Relaxed structures: Rh3Pt

One point defect at a time was put into Rh3Pt: Rh vacancy; Pt vacancy; N interstitial. The perfect cell has 32 atoms. Its lattice was held, and the atoms relaxed.

Rh3Pt (Pm-3m), relaxed in r2SCAN+SOC:
{"group": "Pm-3m", "cell": {"a": 3.835}, "sites": [["Pt", "1a", 0, 0, 0], ["Rh", "3c", 0, 0.5, 0.5]]}

A neutral Rh vacancy in Rh3Pt (Pm-3m), 32-atom cell, relaxed in r2SCAN:
{"group": "P4/mmm", "cell": {"a": 7.669, "c": 7.669}, "sites": [["Pt", "4j", 0.2455, 0.2455, 0], ["Pt", "4k", 0.2494, 0.2494, 0.5], ["Rh", "1b", 0, 0, 0.5], ["Rh", "1c", 0.5, 0.5, 0], ["Rh", "1d", 0.5, 0.5, 0.5], ["Rh", "2e", 0, 0.5, 0.5], ["Rh", "2f", 0, 0.5, 0], ["Rh", "8s", 0, 0.2485, 0.2484], ["Rh", "8t", 0.2505, 0.5, 0.2485]]}

A neutral Rh vacancy in Rh3Pt (Pm-3m), 32-atom cell, relaxed in PBEsol:
{"group": "P4/mmm", "cell": {"a": 7.627, "c": 7.627}, "sites": [["Pt", "4j", 0.2458, 0.2458, 0], ["Pt", "4k", 0.2496, 0.2496, 0.5], ["Rh", "1b", 0, 0, 0.5], ["Rh", "1c", 0.5, 0.5, 0], ["Rh", "1d", 0.5, 0.5, 0.5], ["Rh", "2e", 0, 0.5, 0.5], ["Rh", "2f", 0, 0.5, 0], ["Rh", "8s", 0, 0.2486, 0.2487], ["Rh", "8t", 0.2504, 0.5, 0.2487]]}

A neutral Rh vacancy in Rh3Pt (Pm-3m), 32-atom cell, relaxed in r2SCAN+SOC:
{"group": "P4/mmm", "cell": {"a": 7.67, "c": 7.67}, "sites": [["Pt", "4j", 0.2456, 0.2456, 0], ["Pt", "4k", 0.2495, 0.2495, 0.5], ["Rh", "1b", 0, 0, 0.5], ["Rh", "1c", 0.5, 0.5, 0], ["Rh", "1d", 0.5, 0.5, 0.5], ["Rh", "2e", 0, 0.5, 0.5], ["Rh", "2f", 0, 0.5, 0], ["Rh", "8s", 0, 0.2486, 0.2485], ["Rh", "8t", 0.2506, 0.5, 0.2485]]}

A neutral Pt vacancy in Rh3Pt (Pm-3m), 32-atom cell, relaxed in r2SCAN:
{"group": "Pm-3m", "cell": {"a": 7.669}, "sites": [["Pt", "1b", 0.5, 0.5, 0.5], ["Pt", "3c", 0, 0.5, 0.5], ["Pt", "3d", 0, 0, 0.5], ["Rh", "12i", 0, 0.2463, 0.2463], ["Rh", "12j", 0.2496, 0.2496, 0.5]]}

A neutral Pt vacancy in Rh3Pt (Pm-3m), 32-atom cell, relaxed in PBEsol:
{"group": "Pm-3m", "cell": {"a": 7.627}, "sites": [["Pt", "1b", 0.5, 0.5, 0.5], ["Pt", "3c", 0, 0.5, 0.5], ["Pt", "3d", 0, 0, 0.5], ["Rh", "12i", 0, 0.2466, 0.2466], ["Rh", "12j", 0.2496, 0.2496, 0.5]]}

A neutral Pt vacancy in Rh3Pt (Pm-3m), 32-atom cell, relaxed in r2SCAN+SOC:
{"group": "Pm-3m", "cell": {"a": 7.67}, "sites": [["Pt", "1b", 0.5, 0.5, 0.5], ["Pt", "3c", 0, 0.5, 0.5], ["Pt", "3d", 0, 0, 0.5], ["Rh", "12i", 0, 0.2465, 0.2465], ["Rh", "12j", 0.2496, 0.2496, 0.5]]}

A neutral N interstitial in Rh3Pt (Pm-3m), 32-atom cell, relaxed in r2SCAN:
{"group": "Pm-3m", "cell": {"a": 7.669}, "sites": [["N", "1a", 0, 0, 0], ["Pt", "8g", 0.2531, 0.2531, 0.2531], ["Rh", "6e", 0, 0, 0.2616], ["Rh", "6f", 0.2506, 0.5, 0.5], ["Rh", "12h", 0, 0.2527, 0.5]]}

A neutral N interstitial in Rh3Pt (Pm-3m), 32-atom cell, relaxed in PBEsol:
{"group": "Pm-3m", "cell": {"a": 7.627}, "sites": [["N", "1a", 0, 0, 0], ["Pt", "8g", 0.253, 0.253, 0.253], ["Rh", "6e", 0, 0, 0.2613], ["Rh", "6f", 0.2504, 0.5, 0.5], ["Rh", "12h", 0, 0.2526, 0.5]]}

A neutral N interstitial in Rh3Pt (Pm-3m), 32-atom cell, relaxed in r2SCAN+SOC:
{"group": "Pm-3m", "cell": {"a": 7.67}, "sites": [["N", "1a", 0, 0, 0], ["Pt", "8g", 0.253, 0.253, 0.253], ["Rh", "6e", 0, 0, 0.2616], ["Rh", "6f", 0.2505, 0.5, 0.5], ["Rh", "12h", 0, 0.2527, 0.5]]}
